Relaxed structures: PdAu

One point defect at a time was put into PdAu: Pd vacancy; Au vacancy; Pd-on-Au antisite. The perfect cell has 32 atoms. Its lattice was held, and the atoms relaxed.

A neutral Pd vacancy in PdAu (R-3m), 32-atom cell, relaxed in PBEsol (VASP):
{"group": "R-3m", "cell": {"a": 11.288, "c": 13.685}, "sites": [["Au", "3b", 0, 0, 0.5], ["Au", "9d", 0, 0.5, 0.5], ["Au", "18g", 0, 0.2504, 0.5], ["Au", "18h", 0.0822, 0.1644, 0.1635], ["Pd", "9e", 0, 0.5, 0], ["Pd", "18f", 0, 0.2493, 0], ["Pd", "18h", 0.0833, 0.1666, 0.6675]]}

A neutral Au vacancy in PdAu (R-3m), 32-atom cell, relaxed in PBEsol (VASP):
{"group": "R-3m", "cell": {"a": 11.288, "c": 13.685}, "sites": [["Au", "9e", 0, 0.5, 0], ["Au", "18f", 0, 0.2437, 0], ["Au", "18h", 0.0841, 0.1681, 0.6664], ["Pd", "3b", 0, 0, 0.5], ["Pd", "9d", 0, 0.5, 0.5], ["Pd", "18g", 0, 0.2517, 0.5], ["Pd", "18h", 0.0818, 0.1636, 0.1656]]}

A neutral Pd-on-Au antisite in PdAu (R-3m), 32-atom cell, relaxed in PBEsol (VASP):
{"group": "R-3m", "cell": {"a": 11.288, "c": 13.685}, "sites": [["Au", "9e", 0, 0.5, 0], ["Au", "18f", 0, 0.2482, 0], ["Au", "18h", 0.0835, 0.167, 0.6666], ["Pd", "3a", 0, 0, 0], ["Pd", "3b", 0, 0, 0.5], ["Pd", "9d", 0, 0.5, 0.5], ["Pd", "18g", 0, 0.2504, 0.5], ["Pd", "18h", 0.0827, 0.1655, 0.1662]]}
